Monoclinic WMoAsP from first principles

This crystal was modelled from WMoP2 (Pmm2; itself made from MoP by substitution) by replacing 50% of the P by As in an ordered pattern.

How was it computed?
Structure relaxed by PBEsol in our DFT code. Also run on that structure: LAK (VASP). Relaxed separately: the machine-learned potential PET-OMat-S.

Computing times, on virtual CPUs of a shared Intel Xeon (Granite Rapids) server
Method | k-points | One run
PBEsol (our DFT code) | 9×9×9 | 4 min on 2 CPUs
LAK (VASP) | 9×9×9 | not given
PET-OMat-S | n/a | under 1 s on 1 CPU
One run is the wall time to compute the 8-atom cell from scratch, at fixed geometry with those k-points, plus any analysis of its bands, orbitals and charges, which differs between methods.

The density of states is a broadened average over interpolated bands, and can be 20% or more from the value at the Fermi level itself. The formation energy's elemental references include orthorhombic P.

Where are the atoms?
data_WMoAsP
_symmetry_space_group_name_H-M 'Cm'
_symmetry_Int_Tables_number 8
_cell_length_a 6.517
_cell_length_b 6.524
_cell_length_c 6.525
_cell_angle_alpha 90
_cell_angle_beta 119.92
_cell_angle_gamma 90
loop_
_atom_site_label
_atom_site_fract_x
_atom_site_fract_y
_atom_site_fract_z
As1 0.0818 0 0.1707
P1 0.5855 0 0.1656
P2 0.0846 0 0.6648
As2 0.5808 0 0.6673
Mo1 0.251 0.255 0.5011
W1 0.2494 0.2446 0.998

What is known of its stability?
At 0 K, PET-OMat-S finds no imaginary vibration in a supercell of 64 atoms. Its PBEsol energy of mixing from WMoP2 and WMoAs2 in the Pmm2 structure is +27 meV/atom.

What does the calculation predict?
Formation energy (eV/atom): PBEsol gives −0.351, PET-OMat-S gives −0.274
Volume per atom (Å³): PBEsol gives 15.03, PET-OMat-S gives 15.46
Bulk modulus (GPa): PET-OMat-S gives 206
Density of states within 0.4 eV of E_F (states/eV per atom): PBEsol gives 0.42, LAK gives 0.37

It has no band gap in PBEsol, and the states at the Fermi level are mainly W d and Mo d.